Relaxed structures: MgZnO2

A uniaxial stress strained MgZnO2 along [11-20]. Positive strain is tensile. Indices refer to the conventional cell of the ordered crystal (R3m). On the cubic axes of the simpler crystal in which Mg and Zn aren't told apart, [11-20] is of the type <110>. The atoms and the rest of the lattice relaxed, so that the only stress is the imposed one.

MgZnO2 (R3m), -1.5% uniaxial strain along [11-20], relaxed in r2SCAN (VASP):
{"group": "Cm", "cell": {"a": 5.635, "b": 3.18, "c": 5.605, "beta": 110.41}, "sites": [["Mg", "2a", 0.0016, 0, 0.0032], ["O", "2a", 0.3727, 0, 0.1213], ["O", "2a", 0.3756, 0.5, 0.6287], ["Zn", "2a", 0.0001, 0.5, 0.4968]]}

MgZnO2 (R3m), -1.5% uniaxial strain along [11-20], relaxed in PBEsol (SIESTA):
{"group": "Cm", "cell": {"a": 5.657, "b": 3.191, "c": 5.605, "beta": 110.6}, "sites": [["Mg", "2a", 0.4979, 0.5, 0.9961], ["O", "2a", 0.1257, 0, 0.3746], ["O", "2a", 0.1265, 0.5, 0.8771], ["Zn", "2a", 0.4999, 0, 0.5022]]}

MgZnO2 (R3m), -3% uniaxial strain along [11-20], relaxed in r2SCAN (VASP):
{"group": "Cm", "cell": {"a": 5.675, "b": 3.132, "c": 5.645, "beta": 111.14}, "sites": [["Mg", "2a", 0.0021, 0, 0.0027], ["O", "2a", 0.3718, 0, 0.1218], ["O", "2a", 0.3751, 0.5, 0.6294], ["Zn", "2a", 0.0011, 0.5, 0.4961]]}

MgZnO2 (R3m), -3% uniaxial strain along [11-20], relaxed in PBEsol (VASP):
{"group": "Cm", "cell": {"a": 5.687, "b": 3.137, "c": 5.645, "beta": 111.23}, "sites": [["Mg", "2a", 0.4974, 0.5, 0.9968], ["O", "2a", 0.1255, 0, 0.3718], ["O", "2a", 0.1278, 0.5, 0.8776], ["Zn", "2a", 0.4993, 0, 0.5038]]}

MgZnO2 (R3m), -4.5% uniaxial strain along [11-20], relaxed in r2SCAN (VASP):
{"group": "Cm", "cell": {"a": 5.714, "b": 3.083, "c": 5.683, "beta": 111.85}, "sites": [["Mg", "2a", 0.0029, 0, 0.0021], ["O", "2a", 0.3713, 0, 0.1223], ["O", "2a", 0.3743, 0.5, 0.6301], ["Zn", "2a", 0.0015, 0.5, 0.4955]]}

MgZnO2 (R3m), -4.5% uniaxial strain along [11-20], relaxed in PBEsol (VASP):
{"group": "Cm", "cell": {"a": 5.727, "b": 3.089, "c": 5.684, "beta": 111.92}, "sites": [["Mg", "2a", 0.0031, 0, 0.0027], ["O", "2a", 0.3714, 0, 0.1229], ["O", "2a", 0.3739, 0.5, 0.6289], ["Zn", "2a", 0.0016, 0.5, 0.4955]]}

MgZnO2 (R3m), -4.5% uniaxial strain along [11-20], other dimensions held, relaxed in r2SCAN (VASP):
{"group": "Cm", "cell": {"a": 5.592, "b": 3.083, "c": 5.562, "beta": 109.58}, "sites": [["Mg", "2a", 0.4959, 0.5, 0.9984], ["O", "2a", 0.127, 0, 0.369], ["O", "2a", 0.1285, 0.5, 0.8774], ["Zn", "2a", 0.4986, 0, 0.5052]]}

MgZnO2 (R3m), -4.5% uniaxial strain along [11-20], other dimensions held, relaxed in PBEsol (VASP):
{"group": "Cm", "cell": {"a": 5.602, "b": 3.089, "c": 5.559, "beta": 109.63}, "sites": [["Mg", "2a", 0.4957, 0.5, 0.9979], ["O", "2a", 0.1274, 0, 0.3701], ["O", "2a", 0.1285, 0.5, 0.8769], ["Zn", "2a", 0.4984, 0, 0.5052]]}
